Relaxed structures: K2MnCl4Br2

Films of K2MnCl4Br2 with (101) faces were cut to different thicknesses. Each has the bulk's composition, and bare surfaces. Indices refer to the conventional cell of the ordered crystal (I4/mmm). On the cubic axes of the simpler crystal in which Cl and Br aren't told apart, (101) is of the type {111}. The in-plane lattice was held at the bulk's, and all atoms relaxed.

K2MnCl4Br2 (I4/mmm), spin-polarized, relaxed in HSE06:
{"group": "I4/mmm", "cell": {"a": 7.101, "c": 10.115}, "sites": [["Br", "4e", 0, 0, 0.2434], ["Cl", "8h", 0.2263, 0.2263, 0], ["K", "4d", 0, 0.5, 0.25], ["Mn", "2a", 0, 0, 0]]}

The (101) surface of K2MnCl4Br2 (I4/mmm), 5.7 Å film, spin-polarized, relaxed in HSE06:
9
Lattice="7.128 0.0085 0 -3.5458 6.1539 0 0 0 15.8281" pbc="T T F"
Br -1.601 3.176 6.309
Cl 1.729 3.237 6.68
Cl 0.122 6.027 6.68
K 3.544 6.141 6.826
Mn 0.027 4.114 7.914
K 3.637 2.096 9.002
Cl -0.069 2.201 9.148
Cl -1.676 4.991 9.148
Br 1.655 5.052 9.519

The (101) surface of K2MnCl4Br2 (I4/mmm), 5.7 Å film, spin-polarized, relaxed in PBEsol:
9
Lattice="6.9305 0 0 -3.4547 5.9959 0 0 0 15.8281" pbc="T T F"
Br -1.594 3.075 6.343
Cl 1.698 3.131 6.681
Cl 0.106 5.894 6.681
K 3.455 5.984 6.814
Mn 0.021 4.005 7.914
K 3.518 2.027 9.014
Cl -0.063 2.116 9.147
Cl -1.656 4.88 9.147
Br 1.636 4.936 9.485

The (101) surface of K2MnCl4Br2 (I4/mmm), 5.7 Å film, spin-polarized, relaxed in r2SCAN:
9
Lattice="7.0217 0.0118 0 -3.4899 6.057 0 0 0 15.8281" pbc="T T F"
Br -1.608 3.107 6.326
Cl 1.722 3.166 6.671
Cl 0.113 5.959 6.671
K 3.514 6.059 6.798
Mn 0.028 4.05 7.914
K 3.564 2.054 9.03
Cl -0.057 2.141 9.157
Cl -1.666 4.934 9.157
Br 1.665 4.993 9.502

The (101) surface of K2MnCl4Br2 (I4/mmm), 11.3 Å film, spin-polarized, relaxed in HSE06:
18
Lattice="7.128 0.0085 0 -3.5458 6.1539 0 0 0 21.4842" pbc="T T F"
Br -1.57 3.194 6.16
Cl 1.76 3.245 6.611
Cl 0.144 6.049 6.611
K 3.537 6.136 6.707
Mn 0.024 4.112 7.787
Cl -0.103 2.195 9.022
Cl -1.699 4.965 9.022
K 3.646 2.101 9.165
Br 1.624 5.034 9.441
Br 2.001 1.153 12.043
K -0.021 4.087 12.319
Cl 5.324 1.223 12.463
Cl 3.728 3.993 12.463
Mn 3.602 2.075 13.697
K 0.089 0.051 14.778
Cl 3.482 0.138 14.873
Cl 1.866 2.943 14.873
Br 5.196 2.994 15.324

The (101) surface of K2MnCl4Br2 (I4/mmm), 11.3 Å film, spin-polarized, relaxed in PBEsol:
18
Lattice="6.9305 0 0 -3.4547 5.9959 0 0 0 21.4842" pbc="T T F"
Br -1.588 3.079 6.32
Cl 1.716 3.128 6.685
Cl 0.112 5.912 6.685
K 6.93 0 6.798
Mn 0.024 4.007 7.874
Cl -0.07 2.127 9.133
Cl -1.65 4.869 9.133
K 3.538 2.039 9.239
Br 1.637 4.937 9.463
Br 1.881 1.084 12.021
K -0.02 3.981 12.246
Cl 5.168 1.152 12.351
Cl 3.588 3.893 12.351
Mn 3.494 2.013 13.61
K 0.043 0.025 14.687
Cl 3.405 0.109 14.799
Cl 1.802 2.892 14.799
Br 5.105 2.942 15.165

The (101) surface of K2MnCl4Br2 (I4/mmm), 11.3 Å film, spin-polarized, relaxed in r2SCAN:
18
Lattice="7.0217 0.0118 0 -3.4899 6.057 0 0 0 21.4842" pbc="T T F"
Br -1.608 3.108 6.269
Cl 1.732 3.159 6.64
Cl 0.112 5.972 6.64
K 3.53 6.068 6.747
Mn 0.024 4.048 7.841
Cl -0.073 2.147 9.111
Cl -1.668 4.917 9.111
K 3.585 2.066 9.224
Br 1.657 4.989 9.443
Br 1.917 1.105 12.041
K -0.011 4.028 12.26
Cl 5.243 1.176 12.373
Cl 3.647 3.946 12.373
Mn 3.551 2.046 13.643
K 0.044 0.025 14.737
Cl 3.463 0.122 14.844
Cl 1.842 2.935 14.844
Br 5.182 2.986 15.215

The (101) surface of K2MnCl4Br2 (I4/mmm), 17.0 Å film, spin-polarized, relaxed in HSE06:
27
Lattice="7.128 0.0085 0 -3.5458 6.1539 0 0 0 27.1403" pbc="T T F"
Br -1.57 3.194 6.088
Cl 1.76 3.245 6.519
Cl 0.144 6.049 6.519
K 3.556 6.147 6.626
Mn 0.033 4.117 7.702
Cl -0.087 2.205 8.944
Cl -1.682 4.972 8.944
K 3.663 2.111 9.078
Br 1.642 5.044 9.343
Br 2.01 1.158 11.927
K -0.016 4.089 12.2
Cl 5.335 1.22 12.375
Cl 3.731 4.004 12.375
Mn 3.599 2.074 13.57
Cl 3.467 0.144 14.765
Cl 1.863 2.927 14.765
K 0.086 0.049 14.94
Br 5.188 2.989 15.213
Br 2.011 5.257 17.797
K 3.535 2.037 18.063
Cl 0.157 1.934 18.196
Cl -1.794 5.32 18.196
Mn 0.037 0.021 19.438
K 0.097 4.154 20.514
Cl 5.438 0.902 20.621
Cl 3.508 4.252 20.621
Br 1.64 0.945 21.053

The (101) surface of K2MnCl4Br2 (I4/mmm), 17.0 Å film, spin-polarized, relaxed in PBEsol:
27
Lattice="6.9305 0 0 -3.4547 5.9959 0 0 0 27.1403" pbc="T T F"
Br -1.539 3.106 6.295
Cl 1.762 3.154 6.672
Cl 0.158 5.939 6.672
K 0.041 0.023 6.78
Mn 0.066 4.031 7.857
Cl -0.034 2.149 9.113
Cl -1.612 4.889 9.113
K 3.574 2.059 9.23
Br 1.675 4.958 9.451
Br 1.892 1.09 11.994
K 0.001 3.994 12.217
Cl 5.189 1.152 12.357
Cl 3.598 3.911 12.357
Mn 3.497 2.015 13.57
Cl 3.395 0.118 14.783
Cl 1.805 2.878 14.783
K 0.062 0.036 14.923
Br 5.102 2.94 15.147
Br 1.864 5.068 17.689
K 3.42 1.971 17.91
Cl 0.097 1.881 18.027
Cl -1.779 5.137 18.027
Mn 3.473 5.995 19.284
K 0.023 4.006 20.36
Cl 5.231 0.875 20.468
Cl 3.381 4.087 20.468
Br 1.603 0.923 20.846

The (101) surface of K2MnCl4Br2 (I4/mmm), 17.0 Å film, spin-polarized, relaxed in r2SCAN:
27
Lattice="7.0217 0.0118 0 -3.4899 6.057 0 0 0 27.1403" pbc="T T F"
Br -1.581 3.123 6.208
Cl 1.758 3.173 6.589
Cl 0.137 5.986 6.589
K 0.019 0.011 6.69
Mn 0.046 4.06 7.786
Cl -0.055 2.158 9.053
Cl -1.65 4.927 9.053
K 3.605 2.077 9.174
Br 1.675 4.999 9.394
Br 1.922 1.108 11.977
K -0.001 4.034 12.201
Cl 5.256 1.171 12.344
Cl 3.649 3.96 12.344
Mn 3.546 2.043 13.57
Cl 3.443 0.127 14.796
Cl 1.837 2.915 14.796
K 0.072 0.041 14.94
Br 5.17 2.979 15.163
Br 1.927 5.144 17.746
K 3.487 2.009 17.967
Cl 0.126 1.917 18.087
Cl -1.769 5.205 18.087
Mn 0.025 0.015 19.354
K 0.052 4.064 20.45
Cl 5.335 0.913 20.552
Cl 3.466 4.157 20.552
Br 1.652 0.952 20.932

The (101) surface of K2MnCl4Br2 (I4/mmm), 22.6 Å film, spin-polarized, relaxed in HSE06:
36
Lattice="7.128 0.0085 0 -3.5458 6.1539 0 0 0 32.7964" pbc="T T F"
Br -1.557 3.201 5.914
Cl 1.773 3.252 6.367
Cl 0.157 6.057 6.367
K 3.548 6.143 6.462
Mn 0.037 4.12 7.544
Cl -0.09 2.202 8.777
Cl -1.686 4.972 8.777
K 3.664 2.111 8.904
Br 1.637 5.042 9.199
Br 2.046 1.179 11.775
K 0.004 4.101 12.08
Cl 5.367 1.236 12.274
Cl 3.761 4.023 12.274
Mn 3.612 2.081 13.451
Cl 3.462 0.14 14.628
Cl 1.857 2.925 14.628
K 0.096 0.055 14.814
Br 5.179 2.984 15.127
Br 2.046 5.277 17.669
K 3.546 2.043 17.983
Cl 0.18 1.959 18.168
Cl -1.761 5.327 18.168
Mn 0.03 0.017 19.345
Cl 5.404 0.871 20.523
Cl 3.464 4.238 20.523
K 0.092 4.152 20.716
Br 1.596 0.92 21.022
Br -1.541 3.211 23.598
K 3.561 6.15 23.893
Cl 1.783 3.281 24.02
Cl 0.187 6.051 24.02
Mn 0.06 4.133 25.252
K 3.676 2.118 26.334
Cl -0.061 2.195 26.43
Cl -1.677 5 26.43
Br 1.653 5.051 26.882

The (101) surface of K2MnCl4Br2 (I4/mmm), 22.6 Å film, spin-polarized, relaxed in PBEsol:
36
Lattice="6.9305 0 0 -3.4547 5.9959 0 0 0 32.7964" pbc="T T F"
Br -1.504 3.126 6.281
Cl 1.798 3.175 6.657
Cl 0.193 5.959 6.657
K 0.077 0.045 6.765
Mn 0.102 4.052 7.842
Cl 0.003 2.17 9.098
Cl -1.576 4.91 9.098
K 3.613 2.082 9.209
Br 1.711 4.979 9.435
Br 1.933 1.114 11.97
K 0.038 4.015 12.204
Cl 5.23 1.174 12.347
Cl 3.639 3.936 12.347
Mn 3.533 2.036 13.554
Cl 3.425 0.136 14.764
Cl 1.835 2.894 14.764
K 0.098 0.056 14.911
Br 5.132 2.957 15.139
Br 1.882 5.078 17.658
K 3.441 1.983 17.886
Cl 0.114 1.903 18.033
Cl -1.751 5.141 18.033
Mn 0.006 0.004 19.242
Cl 5.24 0.865 20.45
Cl 3.376 4.1 20.45
K 0.046 4.02 20.592
Br 1.606 0.925 20.826
Br -1.627 3.056 23.361
K 3.402 5.953 23.587
Cl 1.66 3.125 23.698
Cl 0.081 5.865 23.698
Mn -0.018 3.983 24.955
K 3.462 1.994 26.031
Cl -0.109 2.076 26.14
Cl -1.713 4.86 26.14
Br 1.589 4.909 26.515

The (101) surface of K2MnCl4Br2 (I4/mmm), 22.6 Å film, spin-polarized, relaxed in r2SCAN:
36
Lattice="7.0217 0.0118 0 -3.4899 6.057 0 0 0 32.7964" pbc="T T F"
Br -1.532 3.151 6.181
Cl 1.806 3.201 6.566
Cl 0.185 6.015 6.566
K 0.065 0.037 6.669
Mn 0.094 4.088 7.762
Cl -0.009 2.186 9.031
Cl -1.603 4.953 9.031
K 3.655 2.106 9.151
Br 1.722 5.026 9.371
Br 1.953 1.125 11.94
K 0.032 4.052 12.165
Cl 5.287 1.189 12.303
Cl 3.68 3.977 12.303
Mn 3.578 2.061 13.529
Cl 3.474 0.146 14.757
Cl 1.869 2.932 14.757
K 0.1 0.058 14.902
Br 5.203 2.998 15.119
Br 1.918 5.139 17.677
K 3.489 2.01 17.895
Cl 0.115 1.922 18.039
Cl -1.77 5.193 18.039
Mn 0.011 0.007 19.267
Cl 5.324 0.89 20.493
Cl 3.44 4.16 20.493
K 0.067 4.073 20.631
Br 1.636 0.943 20.857
Br -1.623 3.099 23.425
K 3.466 6.031 23.645
Cl 1.702 3.172 23.766
Cl 0.108 5.939 23.766
Mn 0.006 4.037 25.034
K 3.524 2.031 26.127
Cl -0.086 2.11 26.231
Cl -1.707 4.924 26.231
Br 1.631 4.974 26.615
